Relaxed structures: MgAu6In

One point defect at a time was put into MgAu6In: Au vacancy (site 1 of 2); Au interstitial; N interstitial. The perfect cell has 24 atoms. Its lattice was held, and the atoms relaxed.

A neutral Au vacancy (site 1 of 2) in MgAu6In (P-6m2), 24-atom cell, relaxed in r2SCAN:
23
Lattice="-4.8389 -2.9183 -5.0547 -4.8389 -2.9183 5.0547 -4.8389 5.8366 0" pbc="T T T"
Au -4.838 -1.421 -2.624
Au -9.712 1.479 -2.561
In -7.374 -2.908 -1.671
Au -12.097 0 -1.671
Au -7.262 -0.019 -1.694
In -7.258 2.918 -1.742
Mg -4.839 0 -0.058
Mg -9.668 -0.079 -0.045
Au -9.688 2.873 -0.04
Au -4.828 2.964 -0.04
Au -7.297 -4.376 0.792
Au -12.059 -1.461 0.792
Au -7.304 -1.482 0.798
Au -2.427 -1.438 0.79
Au -7.251 1.438 0.79
Au -2.373 1.482 0.798
Au -9.679 -1.498 2.43
Au -4.821 -1.464 2.47
Au -9.644 1.44 2.494
Au -4.857 1.464 2.47
Au -7.255 -2.899 3.36
In -7.143 -0.01 3.383
Mg -4.848 -2.84 5.009

A neutral Au vacancy (site 1 of 2) in MgAu6In (P-6m2), 24-atom cell, relaxed in PBEsol:
23
Lattice="-4.7975 -2.8961 -5.0161 -4.7975 -2.8961 5.0161 -4.7975 5.7921 0" pbc="T T T"
Au -7.161 -1.426 -4.215
Au -4.795 -1.41 -2.598
Au -9.627 1.464 -2.545
In -7.308 -2.886 -1.656
Au -11.994 0 -1.67
Au -7.205 -0.017 -1.688
In -7.196 2.896 -1.725
Mg -4.798 0 -0.059
Mg -9.601 -5.707 -0.044
Mg -9.589 -0.085 -0.044
Au -9.602 2.854 -0.044
Au -4.79 2.938 -0.044
Au -7.217 -4.342 0.792
Au -11.974 -1.45 0.792
Au -7.232 -1.47 0.801
Au -2.4 -1.432 0.789
Au -7.195 1.432 0.789
Au -9.597 -1.486 2.418
Au -4.778 -1.455 2.44
Au -4.817 1.455 2.44
Au -9.563 1.432 2.471
Au -7.188 -2.879 3.328
In -7.084 -0.01 3.36

A neutral Au interstitial in MgAu6In (P-6m2), 24-atom cell, relaxed in r2SCAN:
{"group": "R3", "cell": {"a": 10.109, "c": 14.517}, "sites": [["Au", "3a", 0, 0, 0.5899], ["Au", "9b", 0.0113, 0.1694, 0.0004], ["Au", "9b", 0.0204, 0.8506, 0.8395], ["Au", "9b", 0.023, 0.8091, 0.4697], ["Au", "9b", 0.1355, 0.4483, 0.3681], ["Au", "9b", 0.1712, 0.0311, 0.3253], ["Au", "9b", 0.1734, 0.1596, 0.1578], ["In", "9b", 0.045, 0.3504, 0.1861], ["Mg", "9b", 0.0165, 0.6448, 0.3172]]}

A neutral Au interstitial in MgAu6In (P-6m2), 24-atom cell, relaxed in PBEsol:
{"group": "R3", "cell": {"a": 10.032, "c": 14.393}, "sites": [["Au", "3a", 0, 0, 0.589], ["Au", "9b", 0.0128, 0.17, 0.0011], ["Au", "9b", 0.0168, 0.8485, 0.8402], ["Au", "9b", 0.0192, 0.8079, 0.4685], ["Au", "9b", 0.1352, 0.4518, 0.3684], ["Au", "9b", 0.1693, 0.0253, 0.3248], ["Au", "9b", 0.1732, 0.1589, 0.1587], ["In", "9b", 0.0431, 0.3523, 0.1861], ["Mg", "9b", 0.0181, 0.6476, 0.3166]]}

A neutral N interstitial in MgAu6In (P-6m2), 24-atom cell, relaxed in r2SCAN:
25
Lattice="-4.8389 -2.9183 -5.0547 -4.8389 -2.9183 5.0547 -4.8389 5.8366 0" pbc="T T T"
Au -7.424 1.242 -4.43
Au -4.882 -1.635 -2.622
Au -9.704 1.358 -2.57
Au -4.79 1.17 -2.515
In -7.298 -2.953 -1.787
Au -7.291 -0.059 -1.772
In -7.389 2.84 -1.694
Mg -4.883 -0.061 -0.058
Au -4.914 2.819 -0.117
Au -9.785 -2.99 -0.05
Au -4.917 -2.932 -0.016
Mg -9.702 -0.043 -0.03
Mg -4.906 5.777 -0.047
Au -7.419 -4.284 0.642
Au -7.311 -1.42 0.74
Au -7.288 1.41 0.741
Au -7.277 4.324 0.737
Au -2.495 1.308 0.767
N -10.925 -0.046 1.625
Au -4.867 -1.401 2.43
Au -4.89 1.444 2.51
Au -9.6 1.628 2.551
In -7.313 -0.082 3.234
Au -7.258 -3.007 3.292
Au -7.253 2.902 3.321

A neutral N interstitial in MgAu6In (P-6m2), 24-atom cell, relaxed in PBEsol:
25
Lattice="-4.7975 -2.8961 -5.0161 -4.7975 -2.8961 5.0161 -4.7975 5.7921 0" pbc="T T T"
Au -7.352 1.246 -4.384
Au -4.852 -1.605 -2.597
Au -9.633 1.351 -2.565
Au -4.75 1.183 -2.512
In -7.239 -2.926 -1.769
Au -7.229 -0.046 -1.771
In -7.344 2.82 -1.663
Mg -4.837 -0.067 -0.064
Au -4.87 2.807 -0.12
Mg -4.865 5.739 -0.052
Au -9.691 -2.952 -0.049
Au -4.877 -2.928 -0.012
Mg -9.607 -0.041 -0.05
Au -7.349 -4.261 0.653
Au -7.236 -1.418 0.731
Au -7.215 1.398 0.75
Au -2.471 1.307 0.753
Au -7.223 4.287 0.751
N -10.833 -0.048 1.622
Au -4.825 -1.407 2.423
Au -4.844 1.431 2.47
Au -9.523 1.592 2.521
In -7.242 -0.088 3.218
Au -7.203 -2.995 3.258
Au -7.199 2.872 3.3
